Relaxed structures: La3Cu2Zn4

In La3Cu2Zn4, every Zn atom was replaced by Li, Ga or Cd. Each began in the structure of La3Cu2Zn4, and the atoms and the lattice relaxed within its symmetry.

La3Cu2Zn4 (C2/m), unstable to distortion according to a learned potential, relaxed in HSE12:
{"group": "C2/m", "cell": {"a": 10.827, "b": 4.61, "c": 8.82, "beta": 113.1}, "sites": [["Cu", "4i", 0.1031, 0.5, 0.2712], ["La", "2a", 0, 0, 0], ["La", "4i", 0.1711, 0.5, 0.6597], ["Zn", "4i", 0.0443, 0, 0.3766], ["Zn", "4i", 0.2246, 0.5, 0.0607]]}

La3Cu2Li4 (C2/m), relaxed in PBEsol:
{"group": "C2/m", "cell": {"a": 14.344, "b": 3.755, "c": 9.747, "beta": 125.24}, "sites": [["Cu", "4i", 0.1023, 0.5, 0.2763], ["La", "2a", 0, 0, 0], ["La", "4i", 0.2056, 0.5, 0.6291], ["Li", "4i", 0.014, 0, 0.6794], ["Li", "4i", 0.1676, 0.5, 0.9604]]}

La3Cu2Li4 (C2/m), relaxed in HSE06:
{"group": "C2/m", "cell": {"a": 14.189, "b": 3.956, "c": 9.941, "beta": 125.89}, "sites": [["Cu", "4i", 0.1088, 0.5, 0.274], ["La", "2a", 0, 0, 0], ["La", "4i", 0.1917, 0.5, 0.6248], ["Li", "4i", 0.0142, 0, 0.6888], ["Li", "4i", 0.1735, 0.5, 0.9767]]}

La3Cu2Li4 (C2/m), relaxed in HSE12:
{"group": "C2/m", "cell": {"a": 14.27, "b": 3.952, "c": 9.961, "beta": 126.16}, "sites": [["Cu", "4i", 0.1111, 0.5, 0.2754], ["La", "2a", 0, 0, 0], ["La", "4i", 0.1896, 0.5, 0.6254], ["Li", "4i", 0.0141, 0, 0.6899], ["Li", "4i", 0.174, 0.5, 0.9788]]}

La3Cu2Ga4 (C2/m), relaxed in PBEsol:
{"group": "C2/m", "cell": {"a": 10.855, "b": 4.447, "c": 8.52, "beta": 110.4}, "sites": [["Cu", "4i", 0.0939, 0.5, 0.2657], ["Ga", "4i", 0.0263, 0, 0.3606], ["Ga", "4i", 0.2353, 0.5, 0.0778], ["La", "2a", 0, 0, 0], ["La", "4i", 0.1757, 0.5, 0.6488]]}

La3Cu2Ga4 (C2/m), relaxed in HSE06:
{"group": "C2/m", "cell": {"a": 11.054, "b": 4.529, "c": 8.647, "beta": 110.37}, "sites": [["Cu", "4i", 0.0957, 0.5, 0.2668], ["Ga", "4i", 0.0288, 0, 0.3625], ["Ga", "4i", 0.2358, 0.5, 0.0781], ["La", "2a", 0, 0, 0], ["La", "4i", 0.1731, 0.5, 0.652]]}

La3Cu2Ga4 (C2/m), relaxed in HSE12:
{"group": "C2/m", "cell": {"a": 11.06, "b": 4.533, "c": 8.642, "beta": 110.53}, "sites": [["Cu", "4i", 0.0952, 0.5, 0.2662], ["Ga", "4i", 0.0284, 0, 0.3625], ["Ga", "4i", 0.2361, 0.5, 0.0782], ["La", "2a", 0, 0, 0], ["La", "4i", 0.1729, 0.5, 0.652]]}

La3Cu2Cd4 (C2/m), relaxed in PBEsol:
{"group": "C2/m", "cell": {"a": 11.02, "b": 4.805, "c": 9.022, "beta": 117.63}, "sites": [["Cd", "4i", 0.0326, 0, 0.3637], ["Cd", "4i", 0.2177, 0.5, 0.0608], ["Cu", "4i", 0.0889, 0.5, 0.2608], ["La", "2a", 0, 0, 0], ["La", "4i", 0.176, 0.5, 0.6483]]}

La3Cu2Cd4 (C2/m), relaxed in HSE06:
{"group": "C2/m", "cell": {"a": 11.346, "b": 4.875, "c": 9.196, "beta": 116.4}, "sites": [["Cd", "4i", 0.0336, 0, 0.3644], ["Cd", "4i", 0.2222, 0.5, 0.0649], ["Cu", "4i", 0.0924, 0.5, 0.2634], ["La", "2a", 0, 0, 0], ["La", "4i", 0.1757, 0.5, 0.6482]]}

La3Cu2Cd4 (C2/m), relaxed in HSE12:
{"group": "C2/m", "cell": {"a": 11.452, "b": 4.87, "c": 9.159, "beta": 116.54}, "sites": [["Cd", "4i", 0.0326, 0, 0.3639], ["Cd", "4i", 0.2224, 0.5, 0.0645], ["Cu", "4i", 0.0918, 0.5, 0.2623], ["La", "2a", 0, 0, 0], ["La", "4i", 0.1766, 0.5, 0.6466]]}

La3Cu2Cd4 (C2/m), held on the lattice of La3Cu2Zn4, relaxed in r2SCAN:
{"group": "C2/m", "cell": {"a": 10.805, "b": 4.505, "c": 8.694, "beta": 111.39}, "sites": [["Cd", "4i", 0.0123, 0, 0.3511], ["Cd", "4i", 0.2317, 0.5, 0.0802], ["Cu", "4i", 0.0826, 0.5, 0.259], ["La", "2a", 0, 0, 0], ["La", "4i", 0.1863, 0.5, 0.6337]]}

La3Cu2Cd4 (C2/m), held on the lattice of La3Cu2Zn4, relaxed in PBEsol:
{"group": "C2/m", "cell": {"a": 10.575, "b": 4.492, "c": 8.578, "beta": 113.08}, "sites": [["Cd", "4i", 0.0082, 0, 0.3491], ["Cd", "4i", 0.225, 0.5, 0.0731], ["Cu", "4i", 0.0746, 0.5, 0.2533], ["La", "2a", 0, 0, 0], ["La", "4i", 0.189, 0.5, 0.6347]]}

La3Cu2Cd4 (C2/m), held on the lattice of La3Cu2Zn4, relaxed in HSE06:
{"group": "C2/m", "cell": {"a": 10.824, "b": 4.597, "c": 8.805, "beta": 112.92}, "sites": [["Cd", "4i", 0.0154, 0, 0.353], ["Cd", "4i", 0.2293, 0.5, 0.0761], ["Cu", "4i", 0.0808, 0.5, 0.2566], ["La", "2a", 0, 0, 0], ["La", "4i", 0.1845, 0.5, 0.6373]]}

La3Cu2Cd4 (C2/m), held on the lattice of La3Cu2Zn4, relaxed in HSE12:
{"group": "C2/m", "cell": {"a": 10.825, "b": 4.61, "c": 8.823, "beta": 113.1}, "sites": [["Cd", "4i", 0.0142, 0, 0.3526], ["Cd", "4i", 0.2294, 0.5, 0.0759], ["Cu", "4i", 0.0794, 0.5, 0.2557], ["La", "2a", 0, 0, 0], ["La", "4i", 0.1855, 0.5, 0.6375]]}
